Relaxed structures: InBSb2

In InBSb2, every In atom was replaced by Al or Ga. Each began in the structure of InBSb2, and the atoms and the lattice relaxed within its symmetry.

AlBSb2 (R3m), relaxed in PBEsol (Quantum ESPRESSO):
{"group": "R3m", "cell": {"a": 3.993, "c": 20.237}, "sites": [["Al", "3a", 0, 0, 0.5018], ["B", "3a", 0, 0, 0.0011], ["Sb", "3a", 0, 0, 0.1136], ["Sb", "3a", 0, 0, 0.6335]]}

GaBSb2 (R3m), held on the lattice of InBSb2, relaxed in PBEsol (Quantum ESPRESSO):
{"group": "R3m", "cell": {"a": 4.074, "c": 21.261}, "sites": [["B", "3a", 0, 0, 0.9976], ["Ga", "3a", 0, 0, 0.4989], ["Sb", "3a", 0, 0, 0.3668], ["Sb", "3a", 0, 0, 0.8867]]}
